Sc2PdAg (Fm-3m)

The starting structure is a calculated one from the Alexandria database (agm002184042).

How was it computed?
r2SCAN: meta-GGA DFT (our DFT code), gave the structure
HSE06: hybrid DFT (our DFT code), at the r2SCAN geometry
PBEsol: plane-wave DFT (our DFT code), relaxed for itself
PET-OMAD-S: machine-learned potential, relaxed for itself

Computing times, on virtual CPUs of a shared AMD EPYC server
Method | k-points | One run
r2SCAN (our DFT code) | 11×11×11 | 20 s on 1 CPU
r2SCAN (VASP) | 11×11×11 | not given
PBEsol (our DFT code) | 11×11×11 | 19 s on 1 CPU
r2SCAN+rVV10+SOC (our DFT code) | 11×11×11 | 49 s on 1 CPU
HSE06 (our DFT code) | 10×10×10 | 26 s on 8 CPUs
PET-OMAD-S | n/a | under 1 s on 1 CPU
One run is the wall time to compute the 4-atom cell from scratch, at fixed geometry with those k-points, plus any analysis of its bands, orbitals and charges, which differs between methods.

The Fermi velocity is from interpolated bands, which at times puts it 10 to 20% too low. HSE06 tends to make a metal's bands too wide and its moments too large, so a GGA is often nearer to measurement. The density of states is a broadened average over interpolated bands, and can be 20% or more from the value at the Fermi level itself.

Where are the atoms?
Cubic, Fm-3m (No. 225), with a = 6.705 Å
Sc 8c (1/4, 1/4, 1/4)
Pd 4a (0, 0, 0)
Ag 4b (0, 0, 1/2)

What does the calculation predict?
Property | Method and value
Formation energy (eV/atom) | r2SCAN gives −0.596, PBEsol gives −0.588, PET-OMAD-S gives −0.601
Volume per atom (Å³) | r2SCAN gives 18.84, PBEsol gives 18.34, PET-OMAD-S gives 18.26
Bulk modulus (GPa) | PBEsol gives 108, PET-OMAD-S gives 101
Density of states at E_F (states/eV per atom) | r2SCAN gives 0.70, HSE06 gives 0.59, PBEsol gives 0.79
Shear modulus (GPa) | PBEsol gives 34, PET-OMAD-S gives 35
Debye temperature from elasticity (K) | PBEsol gives 280, PET-OMAD-S gives 285
Highest phonon at Γ (cm⁻¹) | PBEsol gives 228, PET-OMAD-S gives 234
Mean Fermi velocity (10⁵ m/s) | r2SCAN gives 5.4, HSE06 gives 6.6, PBEsol gives 4.8

It has no band gap in r2SCAN. It has none in HSE06 either.

What is known of its stability?
At 0 K, PBEsol finds no imaginary vibration at the zone centre.